Hexagonal Zn4GaAlO7 from first principles

Zn4GaAlO7 was modelled from Zn4InAlO7 (P63/mmc; itself made from Zn4InGaO7 by substitution) by replacing In by Ga.

Method
VASP relaxed the cell in r2SCAN, with PBE PAW potentials (O, Al, Zn, Ga_d), a 520 eV cutoff, Gaussian smearing of 0.02 eV. That geometry also served for the hybrid HSE03 (VASP). A copy was also relaxed with PBEsol (VASP).

Computing times, on virtual CPUs of a shared Intel Xeon server
Method | k-points | One run
r2SCAN (VASP) | 7×7×1 | 5.2 min on 8 CPUs
PBEsol (VASP) | 7×7×1 | 4.1 min on 2 CPUs
mBJ (VASP) | 7×7×1 | 5.8 min on 2 CPUs
HSE03 (VASP) | 4×4×1 | 10 min on 16 CPUs
One run is the wall time to compute the 26-atom cell from scratch, at fixed geometry with those k-points, plus any analysis of its bands, orbitals and charges, which differs between methods.

Structure
Hexagonal, P63/mmc (No. 194), with a = 3.157 Å, c = 32.886 Å
O 4f (2/3, 1/3, 0.0292), 4e (0, 0, 0.1105), 4f (2/3, 1/3, 0.1921), 2b (0, 0, 1/4)
Al 2d (2/3, 1/3, 1/4)
Zn 4f (2/3, 1/3, 0.0891), 4e (0, 0, 0.1704)
Ga 2a (0, 0, 0)

Al has 5 O at 1.82 to 1.90 Å; Zn has 4 O at 1.95 to 1.97 Å; Ga has 6 O at 2.06 Å.

Stability
At 0 K, the machine-learned potential MACE-MPA-0 finds no imaginary vibration at the zone centre.

Properties
Band gap (eV): r2SCAN gives 1.66, HSE03 gives 2.66, PBEsol gives 1.13
Formation energy (eV/atom): r2SCAN gives −2.046, PBEsol gives −1.870
Volume per atom (Å³): r2SCAN gives 10.92, PBEsol gives 10.94
Harmonic-mean electron mass (m_e): r2SCAN gives 0.279, PBEsol gives 0.231
Harmonic-mean hole mass (m_e): r2SCAN gives 1.07

In r2SCAN the gap is direct; the valence edge is mainly O p and Zn d; the conduction edge is mainly O s, Zn s and Ga s. mBJ in the program VASP disagrees on the harmonic-mean electron mass, giving 0.420 m_e.